Relaxed structures: CuCl2

In CuCl2, every Cu atom was replaced by Fe, Zn or Pd. Each began in the structure of CuCl2, and the atoms and the lattice relaxed within its symmetry.

CuCl2 (C2/m), spin-polarized, relaxed in vdW-DF2 (SIESTA) (doubtful):
{"group": "C2/m", "cell": {"a": 7.272, "b": 3.439, "c": 6.571, "beta": 120.86}, "sites": [["Cl", "4i", 0.0003, 0.5, 0.25], ["Cu", "2a", 0, 0, 0]]}

PdCl2 (C2/m), unstable to distortion according to a learned potential, relaxed in rev-vdW-DF2 (VASP):
{"group": "C2/m", "cell": {"a": 6.867, "b": 3.386, "c": 6.424, "beta": 111.38}, "sites": [["Cl", "4i", 0.0818, 0.5, 0.2655], ["Pd", "2a", 0, 0, 0]]}

PdCl2 (C2/m), unstable to distortion according to a learned potential, relaxed in r2SCAN+rVV10 (VASP):
{"group": "C2/m", "cell": {"a": 6.738, "b": 3.368, "c": 6.46, "beta": 111.01}, "sites": [["Cl", "4i", 0.0838, 0.5, 0.2634], ["Pd", "2a", 0, 0, 0]]}

PdCl2 (C2/m), unstable to distortion according to a learned potential, relaxed in vdW-DF2 (SIESTA) (doubtful: it relaxed to a cell whose proportions differ from the given one's by over 8%):
{"group": "C2/m", "cell": {"a": 7.436, "b": 3.526, "c": 6.734, "beta": 117.31}, "sites": [["Cl", "4i", 0.0579, 0.5, 0.2692], ["Pd", "2a", 0, 0, 0]]}

PdCl2 (C2/m), held on the lattice of CuCl2, relaxed in rev-vdW-DF2 (VASP):
{"group": "C2/m", "cell": {"a": 6.84, "b": 3.316, "c": 6.531, "beta": 119.79}, "sites": [["Cl", "4i", 0.2003, 0.5, 0.2704], ["Pd", "2a", 0, 0, 0]]}
